Relaxed structures: LiBe2SiGe

Biaxial strain was applied to LiBe2SiGe in the (001) plane. Positive strain is tensile. Indices refer to the conventional cell of the ordered crystal (P4/nmm). The atoms and the rest of the lattice relaxed, so that the only stress is the imposed one.

LiBe2SiGe (P4/nmm), relaxed in PBE (GPAW):
{"group": "P4/nmm", "origin": 2, "cell": {"a": 3.754, "c": 10.13}, "sites": [["Be", "2b", 0.25, 0.75, 0.5], ["Be", "2c", 0.25, 0.25, 0.8529], ["Ge", "2a", 0.25, 0.75, 0], ["Li", "2c", 0.25, 0.25, 0.2799], ["Si", "2c", 0.25, 0.25, 0.6361]]}

LiBe2SiGe (P4/nmm), -0.5% biaxial strain in the (001) plane, relaxed in PBE (GPAW):
{"group": "P4/nmm", "origin": 2, "cell": {"a": 3.736, "c": 10.147}, "sites": [["Be", "2b", 0.25, 0.75, 0.5], ["Be", "2c", 0.25, 0.25, 0.8527], ["Ge", "2a", 0.25, 0.75, 0], ["Li", "2c", 0.25, 0.25, 0.2797], ["Si", "2c", 0.25, 0.25, 0.6362]]}

LiBe2SiGe (P4/nmm), -1% biaxial strain in the (001) plane, relaxed in PBE (GPAW):
{"group": "P4/nmm", "origin": 2, "cell": {"a": 3.717, "c": 10.162}, "sites": [["Be", "2b", 0.25, 0.75, 0.5], ["Be", "2c", 0.25, 0.25, 0.8525], ["Ge", "2a", 0.25, 0.75, 0], ["Li", "2c", 0.25, 0.25, 0.2794], ["Si", "2c", 0.25, 0.25, 0.6364]]}

LiBe2SiGe (P4/nmm), -1.5% biaxial strain in the (001) plane, relaxed in PBE (GPAW):
{"group": "P4/nmm", "origin": 2, "cell": {"a": 3.698, "c": 10.176}, "sites": [["Be", "2b", 0.25, 0.75, 0.5], ["Be", "2c", 0.25, 0.25, 0.8524], ["Ge", "2a", 0.25, 0.75, 0], ["Li", "2c", 0.25, 0.25, 0.2788], ["Si", "2c", 0.25, 0.25, 0.6365]]}

LiBe2SiGe (P4/nmm), -1.5% biaxial strain in the (001) plane, other dimensions held, relaxed in PBE (GPAW):
{"group": "P4/nmm", "origin": 2, "cell": {"a": 3.698, "c": 10.13}, "sites": [["Be", "2b", 0.25, 0.75, 0.5], ["Be", "2c", 0.25, 0.25, 0.8525], ["Ge", "2a", 0.25, 0.75, 0], ["Li", "2c", 0.25, 0.25, 0.2785], ["Si", "2c", 0.25, 0.25, 0.6365]]}
